Relaxed structures: LiBO2

One point defect at a time was put into LiBO2: O vacancy (3-fold site); Cu interstitial. The perfect cell has 32 atoms. Its lattice was held, and the atoms relaxed.

A neutral O vacancy (3-fold site) in LiBO2 (P21/c), 32-atom cell, relaxed in r2SCAN (VASP):
31
Lattice="3.1761 0 5.7256 -5.8259 4.3574 0.0733 -5.8259 -4.3574 0.0733" pbc="T T T"
Li -2.938 1.234 0.941
Li -8.752 1.259 0.962
O -8.375 -1.214 1.136
O -2.546 -1.213 1.091
B -1.315 -0.782 1.328
B -7.15 -0.779 1.405
O -6.943 0.615 1.423
O -1.122 0.614 1.386
B -5.816 -2.952 1.647
O -6 2.786 1.568
O -6.025 -1.56 1.667
B -5.81 1.389 1.65
O -4.582 -3.393 1.84
O -4.591 0.941 1.945
Li -4.209 3.463 1.975
Li -4.152 -0.992 2.15
Li -4.36 -3.395 3.802
Li -4.3 1.295 3.796
O -3.726 -1.593 4.045
O -3.935 3.404 3.951
B -2.677 3.051 4.222
B -2.43 -1.779 4.275
O -2.459 1.632 4.289
O -1.561 -0.648 4.401
O -7.454 -0.415 4.477
B -1.379 0.752 4.473
B -7.208 1.025 4.525
O -0.148 1.183 4.733
O -5.916 1.28 4.747
Li -5.524 -1.26 4.9
Li 0.256 -1.143 4.901

A neutral O vacancy (3-fold site) in LiBO2 (P21/c), 32-atom cell, relaxed in PBEsol (VASP):
31
Lattice="3.195 0 5.7701 -5.8436 4.3682 0.0644 -5.8436 -4.3682 0.0644" pbc="T T T"
Li -2.951 1.236 0.946
Li -8.78 1.257 0.961
O -8.398 -1.22 1.125
O -2.548 -1.223 1.093
B -1.311 -0.792 1.33
B -7.165 -0.787 1.394
O -6.958 0.61 1.412
O -1.119 0.608 1.38
B -5.831 -2.966 1.64
O -6.011 2.785 1.569
O -6.038 -1.571 1.653
B -5.824 1.385 1.656
O -4.592 -3.404 1.855
O -4.603 0.934 1.966
Li -4.217 3.469 1.991
Li -4.16 -1.008 2.159
Li -4.366 -3.4 3.83
Li -4.309 1.289 3.829
O -3.943 3.419 3.972
O -3.728 -1.597 4.063
B -2.678 3.068 4.241
B -2.426 -1.776 4.297
O -2.458 1.648 4.303
O -1.561 -0.641 4.424
O -7.472 -0.402 4.489
B -1.38 0.763 4.5
B -7.227 1.037 4.545
O -0.144 1.193 4.777
O -5.932 1.29 4.781
Li -5.541 -1.258 4.933
Li 0.259 -1.135 4.94
